Monoclinic Mn2Fe2Co from first principles

The starting structure is that of Fe (Fm-3m), with 2/5 of the Fe replaced by Mn and 1/5 of the Fe replaced by Co in one ordered arrangement.

Structure relaxed by PBEsol in a DFT program. Relaxed separately: the machine-learned potential MACE-MPA-0.

Computing times, on virtual CPUs of a shared Intel Xeon (Granite Rapids) server
Method | k-points | One run
PBEsol | 15×15×15 | 3.2 min on 16 CPUs
MACE-MPA-0 | n/a | under 1 s on 1 CPU
One run is the wall time to compute the 5-atom cell from scratch, at fixed geometry with those k-points, plus any analysis of its bands, orbitals and charges, which differs between methods.

The formation energy's elemental references include antiferromagnetic fcc Mn. The density of states is a broadened average over interpolated bands, and can be 20% or more from the value at the Fermi level itself. The spins were started parallel, and another order may lie lower.

{"space_group": "Cm (No. 8)", "abc_angstrom": [8.067, 2.415, 5.954], "angles": [90, 119.1, 90], "sites": [["Mn", "2a", 0.1988, 0, 0.7997], ["Mn", "2a", 0.8023, 0, 0.2036], ["Fe", "2a", 0.999, 0, 0.9985], ["Fe", "2a", 0.599, 0, 0.3954], ["Co", "2a", 0.4009, 0, 0.6027]]}

At 0 K, MACE-MPA-0 finds no imaginary vibration in a supercell of 80 atoms.

Property | PBEsol | MACE-MPA-0
Formation energy (eV/atom) | 0.020 | 0.051
Spin moment per atom (μB) | 0.30 | n/a
Volume per atom (Å³) | 10.13 | 10.86
Bulk modulus (GPa) | n/a | 120
Density of states at E_F (states/eV per atom) | 1.48 | n/a

It has no band gap in PBEsol, and the states at the Fermi level are mainly Mn d and Fe d. With 20×20×20 k-points in place of 15×15×15, PBEsol gives a spin moment per atom of 0.27 μB. The force field MEAM disagrees on the bulk modulus, giving 167 GPa. r2SCAN in a DFT program has no result, as it didn't converge within the allowed steps.